Sr4Ir4Ga2PbGe (I4mm)

This crystal was derived from Sr2Ir2GaGe (P4mm) by replacing 50% of the Ge by Si in an ordered pattern, then replacing Si by Pb.

VASP relaxed the cell in r2SCAN, with PBE PAW potentials (Ga_d, Ge_d, Sr_sv, Ir, Pb_d), a 500 eV cutoff, Gaussian smearing of 0.1 eV. That geometry also served for the hybrid HSE06 (VASP). A copy was also relaxed with PBEsol (Quantum ESPRESSO).

Computing times, on virtual CPUs of a shared Intel Xeon server
Method | k-points | One run
r2SCAN (VASP) | 6×6×6 | not given
r2SCAN (GPAW) | 6×6×6 | 9.2 min on 8 CPUs
PBEsol (Quantum ESPRESSO) | 6×6×6 | not given
SCAN (VASP) | 6×6×6 | not given
r2SCAN-L (VASP) | 6×6×6 | not given
HSE06 (VASP) | 6×6×6 | not given
One run is the wall time to compute the 12-atom cell from scratch, at fixed geometry with those k-points, plus any analysis of its bands, orbitals and charges, which differs between methods. HSE06 (VASP) takes its exact exchange from every second k-point along each axis.

HSE06 tends to make a metal's bands too wide and its moments too large, so a GGA is often nearer to measurement. The density of states is a broadened average over interpolated bands, and can be 20% or more from the value at the Fermi level itself. The k-mesh alone can make changes of about 3% in the density of states, so its trend here is hardly resolved.

The crystal is tetragonal (I4mm). Its primitive cell in POSCAR format:
Sr4Ir4Ga2PbGe
1.0
-6.2239 0 0
0 0 6.2239
3.1119 7.5396 -3.1119
Ga Pb Ge Sr Ir
2 1 1 4 4
Direct
0.2543 0.2543 0.5086
0.7543 0.7543 0.5086
0.4426 0.9426 0.8853
0.9233 0.4233 0.8465
0.9951 0.9951 0.9903
0.4951 0.4951 0.9903
0.1858 0.6858 0.3716
0.6835 0.1835 0.367
0.0819 0.0946 0.6765
0.5946 0.5819 0.6765
0.5946 0.0946 0.6765
0.0819 0.5819 0.6765

Property | r2SCAN | HSE06 | PBEsol
Formation energy (eV/atom) | −0.543 | n/a | −0.443
Volume per atom (Å³) | 24.34 | n/a | 23.49
Density of states within 0.4 eV of E_F (states/eV per atom) | 0.46 | 0.40 | 0.50

It has no band gap in r2SCAN. It has none in HSE06 either.

At 0 K, the machine-learned potential PET-OMAD-S finds no imaginary vibration in a supercell of 48 atoms.